Relaxed structures: Ba2MgAu

In Ba2MgAu, every Mg atom was replaced by Al, Ca or Sr. Each began in the structure of Ba2MgAu, and the atoms and the lattice relaxed within its symmetry.

Ba2MgAu (Amm2), relaxed in PBEsol (our DFT code):
{"group": "Amm2", "cell": {"a": 4.775, "b": 4.838, "c": 12.56}, "sites": [["Au", "2b", 0.5, 0, 0.4131], ["Ba", "2a", 0, 0, 0.0002], ["Ba", "2b", 0.5, 0, 0.7139], ["Mg", "2a", 0, 0, 0.3012]]}

Ba2MgAu (Amm2), relaxed in LDA (Quantum ESPRESSO):
{"group": "Amm2", "cell": {"a": 4.688, "b": 4.784, "c": 12.291}, "sites": [["Au", "2b", 0.5, 0, 0.4145], ["Ba", "2a", 0, 0, 0.0008], ["Ba", "2b", 0.5, 0, 0.7115], ["Mg", "2a", 0, 0, 0.3016]]}

Ba2MgAu (Amm2), relaxed in r2SCAN+SOC (our DFT code):
{"group": "Amm2", "cell": {"a": 4.816, "b": 5.012, "c": 12.654}, "sites": [["Au", "2b", 0.5, 0, 0.4119], ["Ba", "2a", 0, 0, 0.9993], ["Ba", "2b", 0.5, 0, 0.7125], ["Mg", "2a", 0, 0, 0.3046]]}

Ba2MgAu (Amm2), relaxed in OFR2 (VASP):
{"group": "Amm2", "cell": {"a": 4.786, "b": 4.89, "c": 12.605}, "sites": [["Au", "2b", 0.5, 0, 0.4123], ["Ba", "2a", 0, 0, 0.9996], ["Ba", "2b", 0.5, 0, 0.7142], ["Mg", "2a", 0, 0, 0.3022]]}

Ba2MgAu (Amm2), relaxed in mBEEF (VASP):
{"group": "Amm2", "cell": {"a": 4.821, "b": 5.008, "c": 12.979}, "sites": [["Au", "2b", 0.5, 0, 0.4088], ["Ba", "2a", 0, 0, 0.9992], ["Ba", "2b", 0.5, 0, 0.7166], ["Mg", "2a", 0, 0, 0.3038]]}

Ba2MgAu (Amm2), relaxed in HSE06 (our DFT code):
{"group": "Amm2", "cell": {"a": 4.921, "b": 4.927, "c": 13.13}, "sites": [["Au", "2b", 0.5, 0, 0.4072], ["Ba", "2a", 0, 0, 0.9996], ["Ba", "2b", 0.5, 0, 0.7188], ["Mg", "2a", 0, 0, 0.3028]]}

Ba2AlAu (Amm2), relaxed in PBEsol (our DFT code):
{"group": "Amm2", "cell": {"a": 4.566, "b": 5.221, "c": 11.318}, "sites": [["Al", "2a", 0, 0, 0.3117], ["Au", "2b", 0.5, 0, 0.4072], ["Ba", "2a", 0, 0, 0.0042], ["Ba", "2b", 0.5, 0, 0.7053]]}

Ba2AlAu (Amm2), relaxed in LDA (Quantum ESPRESSO):
{"group": "Amm2", "cell": {"a": 4.503, "b": 5.157, "c": 11.171}, "sites": [["Al", "2a", 0, 0, 0.3111], ["Au", "2b", 0.5, 0, 0.4078], ["Ba", "2a", 0, 0, 0.0049], ["Ba", "2b", 0.5, 0, 0.7046]]}

Ba2AlAu (Amm2), relaxed in r2SCAN+SOC (our DFT code):
{"group": "Amm2", "cell": {"a": 4.632, "b": 5.349, "c": 11.403}, "sites": [["Al", "2a", 0, 0, 0.3161], ["Au", "2b", 0.5, 0, 0.4044], ["Ba", "2a", 0, 0, 0.0036], ["Ba", "2b", 0.5, 0, 0.7044]]}

Ba2AlAu (Amm2), relaxed in mBEEF (VASP):
{"group": "Amm2", "cell": {"a": 4.633, "b": 5.377, "c": 11.427}, "sites": [["Al", "2a", 0, 0, 0.3156], ["Au", "2b", 0.5, 0, 0.4046], ["Ba", "2a", 0, 0, 0.0028], ["Ba", "2b", 0.5, 0, 0.7054]]}

Ba2AlAu (Amm2), relaxed in HSE06 (our DFT code):
{"group": "Amm2", "cell": {"a": 4.671, "b": 5.387, "c": 11.5}, "sites": [["Al", "2a", 0, 0, 0.3161], ["Au", "2b", 0.5, 0, 0.4036], ["Ba", "2a", 0, 0, 0.0031], ["Ba", "2b", 0.5, 0, 0.7055]]}

Ba2CaAu (Amm2), relaxed in PBEsol (our DFT code):
{"group": "Amm2", "cell": {"a": 4.168, "b": 5.081, "c": 15.753}, "sites": [["Au", "2b", 0.5, 0, 0.4545], ["Ba", "2a", 0, 0, 0.9933], ["Ba", "2b", 0.5, 0, 0.6652], ["Ca", "2a", 0, 0, 0.3154]]}

Ba2CaAu (Amm2), relaxed in r2SCAN+SOC (our DFT code):
{"group": "Amm2", "cell": {"a": 4.227, "b": 5.177, "c": 16.217}, "sites": [["Au", "2b", 0.5, 0, 0.455], ["Ba", "2a", 0, 0, 0.9904], ["Ba", "2b", 0.5, 0, 0.6642], ["Ca", "2a", 0, 0, 0.3188]]}

Ba2CaAu (Amm2), relaxed in HSE06 (our DFT code):
{"group": "Amm2", "cell": {"a": 4.319, "b": 5.046, "c": 16.894}, "sites": [["Au", "2b", 0.5, 0, 0.4547], ["Ba", "2a", 0, 0, 0.9924], ["Ba", "2b", 0.5, 0, 0.6629], ["Ca", "2a", 0, 0, 0.3183]]}

Ba2SrAu (Amm2), relaxed in PBEsol (our DFT code):
{"group": "Amm2", "cell": {"a": 4.28, "b": 4.817, "c": 17.46}, "sites": [["Au", "2b", 0.5, 0, 0.46], ["Ba", "2a", 0, 0, 0.9956], ["Ba", "2b", 0.5, 0, 0.6539], ["Sr", "2a", 0, 0, 0.3189]]}

Ba2SrAu (Amm2), relaxed in r2SCAN+SOC (our DFT code):
{"group": "Amm2", "cell": {"a": 4.33, "b": 4.959, "c": 17.835}, "sites": [["Au", "2b", 0.5, 0, 0.4609], ["Ba", "2a", 0, 0, 0.9929], ["Ba", "2b", 0.5, 0, 0.6535], ["Sr", "2a", 0, 0, 0.3211]]}

Ba2SrAu (Amm2), relaxed in HSE06 (our DFT code):
{"group": "Amm2", "cell": {"a": 4.398, "b": 4.937, "c": 18.179}, "sites": [["Au", "2b", 0.5, 0, 0.4601], ["Ba", "2a", 0, 0, 0.9946], ["Ba", "2b", 0.5, 0, 0.654], ["Sr", "2a", 0, 0, 0.3198]]}

Ba2AlAu (Amm2), held on the lattice of Ba2MgAu, relaxed in r2SCAN (our DFT code):
{"group": "Amm2", "cell": {"a": 4.846, "b": 5.003, "c": 12.71}, "sites": [["Al", "2a", 0, 0, 0.3133], ["Au", "2b", 0.5, 0, 0.3959], ["Ba", "2a", 0, 0, 0.9995], ["Ba", "2b", 0.5, 0, 0.7197]]}

Ba2AlAu (Amm2), held on the lattice of Ba2MgAu, relaxed in PBEsol (our DFT code):
{"group": "Amm2", "cell": {"a": 4.775, "b": 4.838, "c": 12.561}, "sites": [["Al", "2a", 0, 0, 0.3103], ["Au", "2b", 0.5, 0, 0.3986], ["Ba", "2a", 0, 0, 0.001], ["Ba", "2b", 0.5, 0, 0.7185]]}

Ba2AlAu (Amm2), held on the lattice of Ba2MgAu, relaxed in r2SCAN+SOC (our DFT code):
{"group": "Amm2", "cell": {"a": 4.814, "b": 5.015, "c": 12.646}, "sites": [["Al", "2a", 0, 0, 0.3144], ["Au", "2b", 0.5, 0, 0.3957], ["Ba", "2a", 0, 0, 0.9996], ["Ba", "2b", 0.5, 0, 0.7188]]}

Ba2AlAu (Amm2), held on the lattice of Ba2MgAu, relaxed in HSE06 (our DFT code):
{"group": "Amm2", "cell": {"a": 4.923, "b": 4.927, "c": 13.126}, "sites": [["Al", "2a", 0, 0, 0.3138], ["Au", "2b", 0.5, 0, 0.3929], ["Ba", "2a", 0, 0, 0.998], ["Ba", "2b", 0.5, 0, 0.7238]]}

Ba2AlAu (Amm2), held on the lattice of Ba2MgAu, relaxed in LDA (SIESTA):
{"group": "Amm2", "cell": {"a": 4.685, "b": 4.713, "c": 12.39}, "sites": [["Al", "2a", 0, 0, 0.3082], ["Au", "2b", 0.5, 0, 0.4044], ["Ba", "2a", 0, 0, 0.0022], ["Ba", "2b", 0.5, 0, 0.7136]]}
